Relaxed structures from a DFT study of Ti on Ca's site in CaF2 (Fm-3m)

They can include metastable forms and reference structures, such as a clean host or a free molecule. Learned potentials proposed many of the starting structures, and made any amorphous part.

A periodic cell (Ca19F40Ti, charge -3, net moment 3 μB), relaxed in HSE06:
60
Lattice="-2.7192 5.4383 8.1575 8.1575 5.4383 2.7192 -8.1575 5.4383 -2.7192" pbc="T T T"
F -6.699 6.741 -1.396
F -4.09 4.12 -1.328
Ti -0.13 0.128 0.015
Ca -2.661 2.644 -0.003
Ca -5.443 5.422 -0.028
Ca -2.653 8.164 -0.013
F -4.132 4.109 1.325
F -1.237 4.211 1.266
F -6.746 6.741 1.337
F -4.043 6.77 1.287
F -4.048 9.443 1.333
F 1.408 4.007 1.353
F 3.901 6.673 1.421
F -1.353 6.806 1.376
F 1.323 6.752 1.407
F 1.409 9.439 1.383
F -1.305 9.458 1.352
Ca -0.138 2.593 2.592
Ca -2.622 10.996 2.62
Ca -2.662 5.295 2.678
Ca 2.682 5.326 2.741
Ca -0.004 8.146 2.735
Ca -5.371 8.098 2.758
F -3.961 6.665 3.908
F 3.9 6.655 4.046
F -3.986 9.532 3.972
F 1.389 4.002 4.1
F -1.27 4.093 4.109
F -1.346 6.758 4.089
F 1.314 6.753 4.1
F -9.42 9.427 4.069
F -6.755 9.499 4.056
F -1.318 9.468 4.091
F 1.395 9.45 4.101
F -1.236 12.125 4.235
F -4.079 12.167 4.179
F 5.693 7.891 5.174
Ca -5.36 10.748 5.446
Ca -2.649 13.583 5.408
Ca 0.013 5.405 5.458
Ca -2.828 8.07 5.506
Ca 2.858 8.108 5.461
Ca 0.068 10.78 5.455
F -5.139 7.873 5.725
F 1.367 12.154 6.738
F -1.271 6.73 6.814
F 1.428 6.744 6.792
F 1.431 9.445 6.802
F -1.272 9.463 6.804
F -3.91 9.687 6.812
F -6.711 12.209 6.761
F -4 12.274 6.823
F 4.1 9.499 6.86
F -1.277 12.191 6.855
Ca 0.054 8.098 8.138
Ca -2.63 10.9 8.155
Ca 0.097 13.575 8.184
Ca 2.829 11.01 8.286
F 1.405 9.462 9.503
F 4.175 9.477 9.541

A periodic cell (Ca19F40Ti, charge -4, net moment 4 μB), relaxed in HSE06:
60
Lattice="-2.7192 5.4383 8.1575 8.1575 5.4383 2.7192 -8.1575 5.4383 -2.7192" pbc="T T T"
F -6.656 6.624 -1.565
F -4.039 4.144 -1.322
Ca -5.472 5.401 -0.055
Ca -2.656 2.6 -0.008
Ca -2.696 8.139 0.005
F -1.269 4.188 1.232
F -4.166 4.062 1.315
F -4.078 6.721 1.288
F -6.767 6.772 1.273
F -1.391 6.764 1.313
F -4.087 9.391 1.329
F 3.857 6.713 1.434
F -1.332 9.346 1.437
F 1.387 3.916 1.454
F 1.287 6.67 1.466
F 1.478 9.288 1.487
Ca -0.156 2.539 2.551
Ca -2.619 10.979 2.618
Ca -2.691 5.243 2.67
Ti 7.753 5.586 2.714
Ca 2.676 5.306 2.756
Ca -5.407 8.094 2.75
Ca -0.01 8.105 2.785
F -4.02 6.649 3.872
F -1.391 6.655 3.905
F -4.006 9.512 3.939
F -1.25 4.036 4.119
F 3.866 6.623 4.103
F 1.318 6.765 4.137
F -6.769 9.48 4.075
F 1.383 9.467 4.138
F 1.381 4.028 4.152
F -1.344 9.446 4.161
F -9.43 9.546 4.151
F -4.006 12.159 4.192
F -1.245 12.123 4.267
F 5.686 7.889 5.158
Ca -5.325 10.742 5.439
Ca -2.635 13.61 5.439
Ca -0.016 5.436 5.465
Ca -2.807 8.029 5.463
Ca 2.84 8.085 5.5
Ca 0.075 10.777 5.467
F -5.144 7.863 5.737
F -0.768 7.383 6.23
F 1.344 12.16 6.737
F 1.495 9.457 6.824
F -3.834 9.674 6.751
F -6.719 12.221 6.793
F -4.031 12.257 6.806
F 1.553 6.681 6.86
F 4.111 9.481 6.881
F -1.325 12.351 6.894
F -1.17 9.746 6.999
Ca 0.059 8.13 8.135
Ca -2.657 10.928 8.166
Ca 0.099 13.605 8.19
Ca 2.854 11.018 8.33
F 1.385 9.482 9.498
F 4.136 9.414 9.582

A periodic cell (Ca19F40Ti, charge +2), relaxed in DD-RSH-CAM:
60
Lattice="-2.7192 5.4383 8.1575 8.1575 5.4383 2.7192 -8.1575 5.4383 -2.7192" pbc="T T T"
F -7.077 6.456 -1.862
F -4.173 4.038 -1.282
F -4.245 6.784 -1.299
Ca -0.018 5.444 0.026
Ca -2.81 8.049 0.01
Ca -2.742 2.746 0.084
Ca -5.418 5.393 0.077
Ti -0.165 10.699 0.164
F -6.81 6.805 1.219
F 1.078 9.526 1.215
F -1.361 6.829 1.342
F -1.266 9.635 1.274
F 1.377 3.948 1.384
F -4.076 4.061 1.425
F -4.104 6.748 1.446
F 1.442 6.748 1.387
F -4.022 9.466 1.379
F -1.377 4.034 1.452
Ca 2.769 5.385 2.744
Ca -0.026 2.805 2.821
Ca -2.734 5.43 2.802
Ca 0.016 8.06 2.769
Ca -5.456 8.158 2.754
Ca -2.79 10.86 2.785
F 6.893 6.541 3.976
F -1.366 6.762 3.991
F -1.371 9.501 4.003
F 1.359 9.494 4.014
F -1.385 12.244 4.04
F 1.388 4.089 4.111
F 1.4 6.782 4.09
F 4.128 6.778 4.094
F -6.933 9.482 4.119
F -4.14 9.523 4.103
F -4.066 12.217 4.099
F -4.099 6.808 4.224
F -1.352 4.057 4.251
F -9.802 10.11 4.346
Ca -2.658 8.208 5.422
Ca -0.01 10.888 5.376
Ca -2.779 13.541 5.426
Ca 0.025 5.532 5.466
Ca 2.716 8.125 5.46
Ca -5.493 10.833 5.47
F -1.049 7.183 6.491
F 1.359 9.531 6.745
F -4.122 9.384 6.842
F -1.39 9.747 6.779
F -4.158 12.196 6.797
F 1.34 12.204 6.764
F -1.385 12.472 6.82
F 1.469 6.778 6.854
F 4.066 9.497 6.894
F -3.575 6.465 7.072
Ca 0.031 8.205 8.081
Ca 2.687 10.838 8.105
Ca 0.065 13.517 8.209
F 1.432 9.502 9.496
F 1.546 12.233 9.515
F 4.202 9.534 9.812

A periodic cell (Ca19F40Ti, charge +1, net moment 1 μB), relaxed in DD-RSH-CAM:
60
Lattice="-2.7192 5.4383 8.1575 8.1575 5.4383 2.7192 -8.1575 5.4383 -2.7192" pbc="T T T"
F -6.939 6.668 -1.505
F -4.123 4.071 -1.344
F -4.131 6.808 -1.345
Ti 0.001 0.001 0.001
Ca -2.716 2.718 0.013
Ca -5.439 5.436 0
Ca 0.001 5.439 0.001
Ca -2.718 8.159 0.007
F -1.213 9.649 1.218
F 1.235 9.631 1.231
F -6.791 6.805 1.305
F 1.382 4.048 1.355
F -4.07 4.082 1.378
F -1.354 4.061 1.386
F -4.071 6.794 1.38
F -1.353 6.831 1.382
F 1.386 6.818 1.356
F -4.022 9.512 1.366
Ca 0.007 2.719 2.72
Ca 2.753 5.437 2.722
Ca -5.437 8.158 2.72
Ca 0.014 8.16 2.718
Ca -2.718 10.88 2.718
Ca -2.72 5.441 2.752
F 6.929 6.686 3.955
F -1.373 9.508 4.026
F 1.366 9.514 4.032
F -1.373 12.246 4.035
F -1.344 4.07 4.132
F 1.38 4.084 4.072
F -4.083 6.805 4.135
F -1.344 6.808 4.124
F 1.379 6.796 4.072
F 4.128 6.802 4.085
F -6.852 9.512 4.074
F -4.097 9.522 4.087
F -4.096 12.235 4.087
F -9.662 9.649 4.222
Ca 0.001 5.442 5.441
Ca -2.724 8.158 5.439
Ca 2.72 8.159 5.439
Ca -5.47 10.875 5.437
Ca 0.003 10.879 5.406
Ca -2.731 13.598 5.441
F 1.312 6.803 6.793
F -4.099 9.486 6.804
F -1.363 9.499 6.773
F 1.353 9.52 6.781
F 4.074 9.514 6.846
F 1.353 12.232 6.779
F -4.103 12.256 6.803
F -1.364 12.269 6.777
F -3.936 6.667 6.945
F -1.488 6.686 6.923
Ca -0.001 8.157 8.146
Ca 2.722 10.875 8.158
Ca 0.001 13.598 8.152
F 1.405 9.509 9.503
F 1.413 12.246 9.503
F 4.205 9.63 9.646

A periodic cell (Ca19F40Ti, net moment 2 μB), relaxed in DD-RSH-CAM:
60
Lattice="-2.7192 5.4383 8.1575 8.1575 5.4383 2.7192 -8.1575 5.4383 -2.7192" pbc="T T T"
F -4.085 4.076 -1.359
F -6.833 6.762 -1.399
F -4.087 6.801 -1.359
Ti 0 0.001 0.002
Ca -2.702 2.704 0.004
Ca -5.445 5.439 -0.017
Ca 0 5.439 0
Ca -2.704 8.174 0.001
F -6.794 6.799 1.346
F -1.319 9.555 1.324
F 1.325 9.554 1.321
F -4.076 4.076 1.363
F -1.357 4.074 1.365
F 1.364 4.071 1.358
F -4.076 6.801 1.363
F -1.356 6.807 1.364
F 1.365 6.806 1.358
F -4.064 9.519 1.363
Ca 0 2.704 2.705
Ca -2.72 5.44 2.72
Ca 2.72 5.438 2.722
Ca -5.435 8.158 2.722
Ca 0.002 8.175 2.706
Ca -2.7 10.878 2.713
F 6.838 6.762 4.044
F -1.359 4.076 4.09
F 1.364 4.076 4.078
F -4.08 6.797 4.094
F -1.359 6.8 4.088
F 1.364 6.802 4.076
F 4.093 6.797 4.081
F -6.811 9.519 4.077
F -4.081 9.516 4.082
F -1.358 9.515 4.071
F 1.364 9.519 4.066
F -9.557 9.555 4.115
F -4.081 12.239 4.081
F -1.357 12.24 4.072
Ca -0.016 5.441 5.447
Ca 2.72 8.158 5.442
Ca -5.437 10.879 5.436
Ca 0.003 10.876 5.439
Ca -2.72 8.142 5.452
Ca -2.723 13.611 5.452
F -4.041 6.761 6.838
F -1.399 6.762 6.835
F 1.346 6.797 6.796
F -4.082 9.509 6.8
F -1.362 9.51 6.795
F 1.358 9.516 6.795
F 4.078 9.52 6.811
F -4.082 12.244 6.802
F -1.361 12.246 6.795
F 1.357 12.239 6.794
Ca -0.012 8.142 8.155
Ca 2.728 10.877 8.175
Ca -0.013 13.613 8.156
F 1.369 9.516 9.519
F 1.369 12.241 9.519
F 4.116 9.555 9.556

A periodic cell (Ca19F40Ti, charge -1, net moment 3 μB), relaxed in DD-RSH-CAM:
60
Lattice="-2.7192 5.4383 8.1575 8.1575 5.4383 2.7192 -8.1575 5.4383 -2.7192" pbc="T T T"
F -6.816 6.75 -1.376
F -4.076 6.783 -1.349
Ca -2.745 2.686 -0.021
Ca -5.44 5.311 -0.003
Ca -2.714 8.15 0.019
Ti 0.007 10.843 0.01
F -1.356 4.033 1.341
F 1.284 6.604 1.297
F -1.386 9.511 1.343
F 1.369 3.995 1.361
F -4.022 4.082 1.412
F 4.088 4.051 1.397
F -6.799 6.788 1.362
F -4.083 6.778 1.365
F -1.374 6.777 1.365
F -4.1 9.499 1.372
F 2.342 8.525 2.351
Ca 0.014 2.662 2.692
Ca -2.7 5.433 2.724
Ca 2.705 5.455 2.719
Ca -5.454 8.136 2.716
Ca 0.116 8.154 2.714
Ca -2.688 10.844 2.698
F 6.841 6.732 4.017
F 1.348 4.05 4.068
F -1.357 4.054 4.058
F 1.342 6.732 4.136
F -4.072 6.781 4.074
F -1.345 6.78 4.095
F 4.109 6.766 4.094
F -9.543 9.519 4.055
F -6.808 9.498 4.064
F -4.073 9.499 4.069
F -1.371 9.496 4.081
F -4.066 12.24 4.06
F -1.368 12.226 4.071
F 1.286 9.578 4.267
Ca -2.705 8.117 5.447
Ca 2.71 8.16 5.394
Ca -5.411 10.889 5.396
Ca -0.021 5.401 5.463
Ca -0.019 10.893 5.488
Ca -2.712 13.609 5.457
F -6.614 9.566 6.72
F -1.408 6.734 6.845
F -4.065 6.783 6.803
F 1.354 6.791 6.798
F -4.02 9.501 6.77
F -1.337 9.482 6.8
F 4.082 9.503 6.82
F -4.085 12.242 6.784
F -1.375 12.235 6.8
F 1.362 12.226 6.821
F 1.372 9.496 6.882
Ca -2.742 10.823 8.139
Ca -0.005 8.105 8.185
Ca 2.741 10.852 8.184
Ca -0.015 13.597 8.283
F 1.395 12.167 9.5
F 4.122 9.556 9.567

A periodic cell (Ca19F40Ti, charge -2, net moment 2 μB), relaxed in DD-RSH-CAM:
60
Lattice="-2.7192 5.4383 8.1575 8.1575 5.4383 2.7192 -8.1575 5.4383 -2.7192" pbc="T T T"
F -6.798 6.883 -1.371
Ca -5.5 5.244 -0.069
Ca -2.794 2.673 -0.021
Ca -2.733 8.144 0.018
Ti 0.092 10.771 0.103
F -1.346 4.022 1.312
F 1.281 6.641 1.299
F 4.088 4.039 1.39
F -3.984 4.121 1.44
F 1.372 4.068 1.358
F -6.812 6.787 1.361
F -4.085 6.806 1.367
F -1.373 6.754 1.351
F -4.158 9.514 1.365
F -1.501 9.472 1.371
F 2.612 8.262 2.635
Ca 0.011 2.674 2.681
Ca -2.696 5.457 2.714
Ca 2.7 5.514 2.72
Ca -5.472 8.134 2.702
Ca 0.181 8.22 2.657
Ca -2.679 10.829 2.717
F -9.536 9.496 3.945
F -1.372 4.061 4.009
F 6.847 6.718 4.022
F 1.322 4.047 4.062
F 4.156 6.73 4.134
F -4.075 6.78 4.062
F -1.37 6.781 4.103
F -6.795 9.511 4.056
F -4.076 9.492 4.065
F -1.37 9.506 4.113
F -4.078 12.232 4.063
F -1.377 12.237 4.077
F 1.306 6.7 4.162
F 1.292 9.574 4.264
Ca 2.721 8.154 5.322
Ca -5.43 10.888 5.395
Ca -0.033 5.404 5.465
Ca -2.71 8.118 5.455
Ca -0.013 10.899 5.482
Ca -2.725 13.605 5.451
F -6.613 9.544 6.722
F -1.404 6.738 6.845
F -4.112 6.842 6.76
F 1.363 6.807 6.793
F -4.016 9.538 6.754
F -1.335 9.481 6.81
F 4.079 9.499 6.82
F -6.788 12.21 6.8
F -4.096 12.249 6.773
F -1.382 12.215 6.792
F 1.365 12.226 6.798
F 1.374 9.503 6.866
Ca -2.743 10.843 8.137
Ca 0.006 8.118 8.183
Ca 2.746 10.855 8.173
Ca -0.073 13.653 8.347
F 1.401 12.125 9.466
F 4.118 9.559 9.57

A periodic cell (Ca19F40Ti, charge -3, net moment 3 μB), relaxed in DD-RSH-CAM:
60
Lattice="-2.7192 5.4383 8.1575 8.1575 5.4383 2.7192 -8.1575 5.4383 -2.7192" pbc="T T T"
F -6.636 6.756 -1.399
F -4.108 4.114 -1.322
Ca -2.68 2.668 -0.006
Ca -5.446 5.432 -0.022
Ca -2.659 8.141 -0.014
Ti -0.01 10.87 0.008
F -4.124 4.105 1.319
F -1.238 4.189 1.274
F -6.755 6.756 1.344
F -4.055 6.765 1.273
F -4.063 9.439 1.329
F 1.371 9.481 1.341
F 1.408 4.022 1.362
F 3.91 6.686 1.422
F -1.353 6.766 1.381
F 1.328 6.771 1.412
F -1.32 9.389 1.351
Ca -0.147 2.592 2.618
Ca -2.621 11.003 2.64
Ca -2.663 5.287 2.69
Ca 2.691 5.331 2.738
Ca -0.012 8.143 2.737
Ca -5.38 8.103 2.757
F -3.978 6.681 3.879
F -3.992 9.541 3.969
F 1.385 4.012 4.103
F -1.27 4.09 4.125
F 3.91 6.658 4.05
F -1.35 6.765 4.084
F 1.318 6.757 4.095
F -9.466 9.479 4.112
F -6.781 9.501 4.056
F -1.327 9.471 4.1
F 1.4 9.454 4.083
F -4.073 12.167 4.181
F -1.256 12.146 4.276
F 5.681 7.901 5.19
Ca -5.36 10.74 5.444
Ca 0.064 10.785 5.448
Ca -2.666 13.585 5.412
Ca 0.015 5.421 5.452
Ca -2.842 8.073 5.487
Ca 2.866 8.109 5.462
F -5.17 7.9 5.689
F 1.357 12.154 6.74
F 1.46 6.74 6.782
F -1.197 6.754 6.81
F 1.43 9.449 6.784
F -1.272 9.485 6.806
F -3.922 9.662 6.822
F -6.687 12.2 6.75
F -3.988 12.241 6.825
F 4.091 9.507 6.857
F -1.275 12.218 6.879
Ca 0.068 8.107 8.137
Ca -2.629 10.891 8.159
Ca 0.103 13.573 8.179
Ca 2.83 11.024 8.267
F 4.164 9.413 9.543
F 1.406 9.468 9.495

A periodic cell (Ca19F40Ti, charge -4, net moment 4 μB), relaxed in DD-RSH-CAM:
60
Lattice="-2.7192 5.4383 8.1575 8.1575 5.4383 2.7192 -8.1575 5.4383 -2.7192" pbc="T T T"
F -3.975 4.17 -1.313
F -4.019 6.847 -1.32
Ca -5.547 5.4 -0.162
Ca -2.741 2.574 0.046
Ca -2.723 8.163 -0.004
F -1.277 4.2 1.218
F -4.179 4.029 1.294
F -4.123 6.696 1.278
F -6.751 6.821 1.294
F -1.472 6.786 1.287
F -4.132 9.365 1.304
F 3.744 6.746 1.444
F -1.336 9.34 1.432
F 1.553 9.047 1.541
F 1.566 3.526 1.67
F 1.094 6.387 1.655
Ca -2.75 5.303 2.624
Ca -2.589 10.989 2.646
Ca -5.442 8.112 2.699
Ca -0.196 2.677 2.78
Ca 2.654 5.266 2.769
Ti 7.985 5.477 2.775
Ca -0.022 8.085 2.812
F -4.095 6.675 3.861
F -1.464 6.72 3.881
F -4.038 9.499 3.902
F -1.341 4.142 4.119
F 3.849 6.596 4.124
F -9.381 9.462 4.071
F -6.721 9.512 4.101
F 1.357 9.506 4.137
F 1.288 4.102 4.227
F 1.291 6.812 4.212
F -1.387 9.52 4.164
F -3.994 12.168 4.17
F -1.244 12.202 4.396
F 5.741 7.825 5.119
Ca -2.835 8.035 5.347
Ca -5.325 10.791 5.427
Ca 2.813 8.095 5.478
Ca 0.063 10.759 5.505
Ca -2.657 13.643 5.467
Ca -0.093 5.553 5.556
F -8.961 11.495 5.827
F -5.092 7.78 5.886
F -0.713 7.66 6.089
F -3.687 9.743 6.583
F 1.324 12.196 6.74
F 1.54 9.491 6.804
F 4.114 9.483 6.849
F -4.091 12.283 6.782
F 1.556 6.726 6.869
F -1.406 12.413 7.017
F -1.009 9.917 7.277
Ca 0.099 8.111 8.108
Ca -2.745 10.989 8.133
Ca 0.159 13.648 8.134
Ca 2.827 10.987 8.305
F 1.428 9.53 9.467
F 4.151 9.423 9.58
